Relaxed structures: Ta2VWN4

Biaxial strain was applied to Ta2VWN4 in the (0001) plane. Positive strain is tensile. The atoms and the rest of the lattice relaxed, so that the only stress is the imposed one.

Ta2VWN4 (P3m1), relaxed in r2SCAN (VASP):
{"group": "P3m1", "cell": {"a": 2.862, "c": 11.387}, "sites": [["N", "1b", "1/3", "2/3", 0.1215], ["N", "1b", "1/3", "2/3", 0.374], ["N", "1c", "2/3", "1/3", 0.639], ["N", "1c", "2/3", "1/3", 0.8654], ["Ta", "1a", 0, 0, 0.2483], ["Ta", "1a", 0, 0, 0.5073], ["V", "1a", 0, 0, 0.7518], ["W", "1a", 0, 0, 0.9927]]}

Ta2VWN4 (P3m1), relaxed in PBEsol (VASP):
{"group": "P3m1", "cell": {"a": 2.847, "c": 11.316}, "sites": [["N", "1b", "1/3", "2/3", 0.1209], ["N", "1b", "1/3", "2/3", 0.3744], ["N", "1c", "2/3", "1/3", 0.6393], ["N", "1c", "2/3", "1/3", 0.8653], ["Ta", "1a", 0, 0, 0.2483], ["Ta", "1a", 0, 0, 0.5074], ["V", "1a", 0, 0, 0.7518], ["W", "1a", 0, 0, 0.9926]]}

Ta2VWN4 (P3m1), -1.2% biaxial strain in the (0001) plane, relaxed in r2SCAN (VASP):
{"group": "P3m1", "cell": {"a": 2.828, "c": 11.448}, "sites": [["N", "1b", "1/3", "2/3", 0.1213], ["N", "1b", "1/3", "2/3", 0.3741], ["N", "1c", "2/3", "1/3", 0.6398], ["N", "1c", "2/3", "1/3", 0.8648], ["Ta", "1a", 0, 0, 0.2484], ["Ta", "1a", 0, 0, 0.5073], ["V", "1a", 0, 0, 0.7517], ["W", "1a", 0, 0, 0.9927]]}

Ta2VWN4 (P3m1), -1.2% biaxial strain in the (0001) plane, relaxed in PBEsol (VASP):
{"group": "P3m1", "cell": {"a": 2.813, "c": 11.378}, "sites": [["N", "1b", "1/3", "2/3", 0.1207], ["N", "1b", "1/3", "2/3", 0.3745], ["N", "1c", "2/3", "1/3", 0.6399], ["N", "1c", "2/3", "1/3", 0.8648], ["Ta", "1a", 0, 0, 0.2484], ["Ta", "1a", 0, 0, 0.5074], ["V", "1a", 0, 0, 0.7517], ["W", "1a", 0, 0, 0.9925]]}

Ta2VWN4 (P3m1), -2.4% biaxial strain in the (0001) plane, relaxed in r2SCAN (VASP):
{"group": "P3m1", "cell": {"a": 2.793, "c": 11.51}, "sites": [["N", "1b", "1/3", "2/3", 0.121], ["N", "1b", "1/3", "2/3", 0.3744], ["N", "1c", "2/3", "1/3", 0.6404], ["N", "1c", "2/3", "1/3", 0.8643], ["Ta", "1a", 0, 0, 0.2486], ["Ta", "1a", 0, 0, 0.5072], ["V", "1a", 0, 0, 0.7515], ["W", "1a", 0, 0, 0.9926]]}

Ta2VWN4 (P3m1), -2.4% biaxial strain in the (0001) plane, relaxed in PBEsol (VASP):
{"group": "P3m1", "cell": {"a": 2.779, "c": 11.441}, "sites": [["N", "1b", "1/3", "2/3", 0.1205], ["N", "1b", "1/3", "2/3", 0.3748], ["N", "1c", "2/3", "1/3", 0.6405], ["N", "1c", "2/3", "1/3", 0.8643], ["Ta", "1a", 0, 0, 0.2486], ["Ta", "1a", 0, 0, 0.5075], ["V", "1a", 0, 0, 0.7516], ["W", "1a", 0, 0, 0.9924]]}

Ta2VWN4 (P3m1), -3.6% biaxial strain in the (0001) plane, relaxed in r2SCAN (VASP):
{"group": "P3m1", "cell": {"a": 2.759, "c": 11.572}, "sites": [["N", "1b", "1/3", "2/3", 0.1208], ["N", "1b", "1/3", "2/3", 0.3747], ["N", "1c", "2/3", "1/3", 0.6409], ["N", "1c", "2/3", "1/3", 0.8638], ["Ta", "1a", 0, 0, 0.2487], ["Ta", "1a", 0, 0, 0.5073], ["V", "1a", 0, 0, 0.7514], ["W", "1a", 0, 0, 0.9925]]}

Ta2VWN4 (P3m1), -3.6% biaxial strain in the (0001) plane, relaxed in PBEsol (VASP):
{"group": "P3m1", "cell": {"a": 2.745, "c": 11.506}, "sites": [["N", "1b", "1/3", "2/3", 0.1202], ["N", "1b", "1/3", "2/3", 0.3752], ["N", "1c", "2/3", "1/3", 0.6409], ["N", "1c", "2/3", "1/3", 0.8638], ["Ta", "1a", 0, 0, 0.2487], ["Ta", "1a", 0, 0, 0.5075], ["V", "1a", 0, 0, 0.7514], ["W", "1a", 0, 0, 0.9923]]}

Ta2VWN4 (P3m1), -3.6% biaxial strain in the (0001) plane, other dimensions held, relaxed in r2SCAN (VASP):
{"group": "P3m1", "cell": {"a": 2.759, "c": 11.387}, "sites": [["N", "1b", "1/3", "2/3", 0.1208], ["N", "1b", "1/3", "2/3", 0.3748], ["N", "1c", "2/3", "1/3", 0.6407], ["N", "1c", "2/3", "1/3", 0.8637], ["Ta", "1a", 0, 0, 0.2486], ["Ta", "1a", 0, 0, 0.5074], ["V", "1a", 0, 0, 0.7515], ["W", "1a", 0, 0, 0.9924]]}

Ta2VWN4 (P3m1), -3.6% biaxial strain in the (0001) plane, other dimensions held, relaxed in PBEsol (VASP):
{"group": "P3m1", "cell": {"a": 2.745, "c": 11.317}, "sites": [["N", "1b", "1/3", "2/3", 0.1203], ["N", "1b", "1/3", "2/3", 0.3752], ["N", "1c", "2/3", "1/3", 0.6408], ["N", "1c", "2/3", "1/3", 0.8637], ["Ta", "1a", 0, 0, 0.2486], ["Ta", "1a", 0, 0, 0.5077], ["V", "1a", 0, 0, 0.7515], ["W", "1a", 0, 0, 0.9922]]}
